Crystal record: Er4MnSb2 (I4/m)

The starting structure is that of Ti4FeBi2 (I4/m), with Ti replaced by Er, Fe replaced by Mn, and Bi replaced by Sb.

VASP relaxed the atoms and the lattice in PBE, with PBE PAW potentials (Mn_pv, Sb, Er_3), a 520 eV cutoff, Gaussian smearing of 0.1 eV and 5×5×5 k-points along the computed cell's own vectors. The spins are collinear and spin–orbit coupling is left out, so no moment has an orbital part. An atom's moment is the part within a sphere round it, so the atoms' moments needn't add up to the cell's. In a test, such moments on V to Ni lay typically 0.2 to 0.4 μB from measured ordered moments. In a test, a search of spin orders like the one below ended with antiparallel spins for three in four known antiferromagnets, and with parallel ones for seven in eight ferromagnets.

Computing times, on virtual CPUs of a shared Intel Xeon server
Method | k-points | Work | Runs | Total CPU time
PBE (VASP) | 5×5×5 | 1 cell of 14 atoms, relaxed | 6 | 10 h
A total includes any relaxation, mostly from another method's geometry, and further runs for band edges, spin states, other properties or references, whose cells and meshes can differ.

The 4f electrons of Er are frozen in the core, as in Er³⁺, so no computed moment includes theirs. By Hund's rules the free ion has 9 μB, from spin and orbit together, and a crystal's field can lower that. The PBE formation energy is against the pure elements, each relaxed by the same method, and has no fitted corrections. In a test on known compounds, such values lay typically 0.05 eV per atom from measured enthalpies, and over 0.18 in one case of ten. It doesn't show whether the crystal is stable against other compounds.

The crystal is tetragonal (I4/m). Its 14-atom cell in extended XYZ format, in Å:
14
Lattice="-5.7903 5.7903 2.8283 5.7903 -5.7903 2.8283 5.7903 5.7903 -2.8283" pbc="T T T"
Mn 0 0 1.056
Mn 0 0 4.601
Sb 1.697 4.033 2.828
Sb 4.033 -1.697 2.828
Sb 4.093 1.757 0
Sb 1.757 7.487 0
Er -0.887 2.185 2.828
Er 0.985 2.562 0
Er 2.185 0.887 2.828
Er -3.229 4.806 2.828
Er 3.606 4.903 0
Er 4.806 3.229 2.828
Er 6.677 3.606 0
Er 9.019 0.985 0

Spin moments in μB, without the 4f electrons of Er, in the same order of atoms:
PBE: 0.99 0.99 0.01 0.01 0.01 0.01 −0.02 −0.07 −0.02 −0.07 −0.02 −0.07 −0.02 −0.07

Property | Method and value
Net spin moment of the 14-atom cell, without the 4f electrons of Er | PBE gives 1.69 μB
Formation energy | PBE gives −0.533 eV/atom
Volume | PBE gives 27.09 Å³ per atom

In PBE the state given has parallel spins, and no gap or one of under 0.1 eV. Its spins started with sizes of 4 μB on Mn. The crystal was first relaxed from a start with parallel spins, and two other patterns of signs were then tried at that geometry. The first state is the one given. The nearest other had antiparallel spins that cancel, and lay 3 meV per atom of Mn above it. So small a difference leaves the true order open. The relaxation kept the symmetry of the atoms and their starting spins. Any distortions of under 0.02 Å were then averaged out.